Magnetic moments of Sr3NiIrO6 (R-3c)

The starting structure is Materials Project mp-18982.

Method
VASP relaxed the atoms and the lattice in PBE+U, with PBE PAW potentials (O, Ni_pv, Sr_sv, Ir), a 520 eV cutoff, Gaussian smearing of 0.05 eV, U = 6.2 eV on Ni d and 4×4×4 k-points along the computed cell's own vectors. r2SCAN was run once at that geometry, with no U, from the same starting spins. The spins are collinear and spin–orbit coupling is left out, so no moment has an orbital part. An atom's moment is the part within a sphere round it, so the atoms' moments needn't add up to the cell's. In a test, such moments on V to Ni lay typically 0.2 to 0.4 μB from measured ordered moments. In a test, a search of spin orders like the one below ended with antiparallel spins for three in four known antiferromagnets, and with parallel ones for seven in eight ferromagnets.

Computing times, on virtual CPUs of a shared server
Method | k-points | Work | Runs | Total CPU time
PBE+U (VASP) | 4×4×4 | 1 cell of 22 atoms, relaxed | 4 | 3.7 h
r2SCAN (VASP) | 4×4×4 | 1 cell of 22 atoms, fixed geometry | 1 | 44 min
A total includes any relaxation, mostly from another method's geometry, and further runs for band edges, spin states, other properties or references, whose cells and meshes can differ.

In a metal, r2SCAN tends to overstate moments. The PBE+U formation energy is against the pure elements, each relaxed by the same method but with no U on Ni. It includes the fitted corrections of Wang et al. (2021) that the Materials Project uses: −0.687 eV for each O and −2.541 eV for each Ni. In a test on known compounds, such values lay typically 0.05 eV per atom from measured enthalpies, and over 0.18 in one case of ten. It doesn't show whether the crystal is stable against other compounds.

Structure
The crystal is trigonal (R-3c). Its 22-atom cell in POSCAR format:
Sr3NiIrO6
1.0
4.8366 2.7924 3.7699
-4.8366 2.7924 3.7699
0 -5.5848 3.7699
O Ni Sr Ir
12 2 6 2
Direct
0.2879 0.0907 0.9649
0.0907 0.9649 0.2879
0.9649 0.2879 0.0907
0.5351 0.4093 0.2121
0.4093 0.2121 0.5351
0.2121 0.5351 0.4093
0.7121 0.9093 0.0351
0.9093 0.0351 0.7121
0.0351 0.7121 0.9093
0.4649 0.5907 0.7879
0.7879 0.4649 0.5907
0.5907 0.7879 0.4649
0.25 0.25 0.25
0.75 0.75 0.75
0.25 0.8865 0.6135
0.1135 0.3865 0.75
0.6135 0.25 0.8865
0.75 0.1135 0.3865
0.3865 0.75 0.1135
0.8865 0.6135 0.25
0 0 0
0.5 0.5 0.5

Spin moments in μB, in the same order of atoms:
PBE+U: 0.06 0.06 0.06 0.06 0.06 0.06 0.06 0.06 0.06 0.06 0.06 0.06 1.77 1.77 0.00 0.00 0.00 0.00 0.00 0.00 0.33 0.33
r2SCAN: 0.10 0.10 0.10 0.10 0.10 0.10 0.10 0.10 0.10 0.10 0.10 0.10 1.64 1.64 0.00 0.00 0.00 0.00 0.00 0.00 0.69 0.69

Results
Property | Method and value
Net spin moment of the 22-atom cell | PBE+U gives 5.04 μB, r2SCAN gives 6.00 μB
Formation energy | PBE+U gives −2.292 eV/atom
Volume | PBE+U gives 13.89 Å³ per atom

In PBE+U the state given has parallel spins, and no gap or one of under 0.1 eV. Its spins started with sizes of 3 μB on Ni and 1 μB on Ir. The crystal was first relaxed from a start with parallel spins, and one other pattern of signs was then tried at that geometry. The first state is the one given. The other had antiparallel spins that cancel, and lay 9 meV per atom of Ni above it. So small a difference leaves the true order open. The relaxation kept the symmetry of the atoms and their starting spins. Any distortions of under 0.02 Å were then averaged out. r2SCAN reached another spin state than PBE+U did.

Experiment
The measured lattice constant a is 9.6095 Å at 100 K (Lefrançois et al., 2014; the middle of 3 reports), while PBE+U gives 9.673 Å. The measured lattice constant c is 11.1678 Å at 2 K (quoted by Wu et al., 2015; the middle of 3 reports), while PBE+U gives 11.310 Å. The measured ordered moment of Ni is 1.5 μB at 2 K (Lefrançois et al., 2014; it includes the orbital moment), while PBE+U gives 1.77 μB. The measured ordered moment of Ir is 0.5 μB at 2 K (Lefrançois et al., 2014; it includes the orbital moment).